Relaxed structures: Ti2Ta2Zn

Films of Ti2Ta2Zn with (010) faces were cut to different thicknesses. Each has the bulk's composition, and bare surfaces. Indices refer to the conventional cell of the ordered crystal (Fmmm). The in-plane lattice was held at the bulk's, and all atoms relaxed.

The (010) surface of Ti2Ta2Zn (Fmmm), 4.3 Å film, relaxed in r2SCAN:
10
Lattice="11.1111 -0.0606 0 -0.5576 3.5367 0 0 0 15.1731" pbc="T T F"
Ta 6.471 1.02 6.54
Ta 4.083 2.456 6.54
Ti 2.261 0.357 6.602
Ti 8.292 3.12 6.602
Zn -0.279 1.768 6.73
Zn 0 0 8.443
Ta 4.362 0.688 8.633
Ti 8.571 1.351 8.571
Ti 1.982 2.125 8.571
Ta 6.192 2.788 8.633

The (010) surface of Ti2Ta2Zn (Fmmm), 4.3 Å film, relaxed in PBEsol:
10
Lattice="11.1032 0 0 -0.5386 3.4161 0 0 0 15.1731" pbc="T T F"
Ta 6.481 1.022 6.535
Ta 4.084 2.394 6.535
Ti 2.253 0.355 6.59
Ti 8.311 3.061 6.59
Zn -0.269 1.708 6.682
Zn 0 0 8.491
Ta 4.353 0.686 8.639
Ti 8.58 1.353 8.584
Ti 1.984 2.063 8.584
Ta 6.211 2.73 8.639

The (010) surface of Ti2Ta2Zn (Fmmm), 6.5 Å film, relaxed in r2SCAN:
15
Lattice="11.1111 -0.0606 0 -0.5576 3.5367 0 0 0 17.3462" pbc="T T F"
Ta 6.478 1.021 6.508
Ta 4.076 2.455 6.508
Ti 2.213 0.349 6.573
Ti 8.341 3.127 6.573
Zn -0.279 1.768 6.858
Zn 0 0 8.673
Ta 4.272 0.673 8.673
Ti 8.708 1.373 8.673
Ti 1.845 2.103 8.673
Ta 6.282 2.803 8.673
Zn -0.279 1.768 10.488
Ti 2.213 0.349 10.773
Ta 6.478 1.021 10.838
Ta 4.076 2.455 10.838
Ti 8.341 3.127 10.773

The (010) surface of Ti2Ta2Zn (Fmmm), 6.5 Å film, relaxed in PBEsol:
15
Lattice="11.1032 0 0 -0.5386 3.4161 0 0 0 17.3462" pbc="T T F"
Ta 6.488 1.023 6.494
Ta 4.076 2.393 6.494
Ti 2.209 0.348 6.561
Ti 8.355 3.068 6.561
Zn -0.269 1.708 6.821
Zn 0 0 8.673
Ta 4.283 0.675 8.673
Ti 8.696 1.371 8.673
Ti 1.868 2.045 8.673
Ta 6.281 2.741 8.673
Zn -0.269 1.708 10.526
Ti 2.209 0.348 10.785
Ti 8.355 3.068 10.785
Ta 6.488 1.023 10.852
Ta 4.076 2.393 10.852
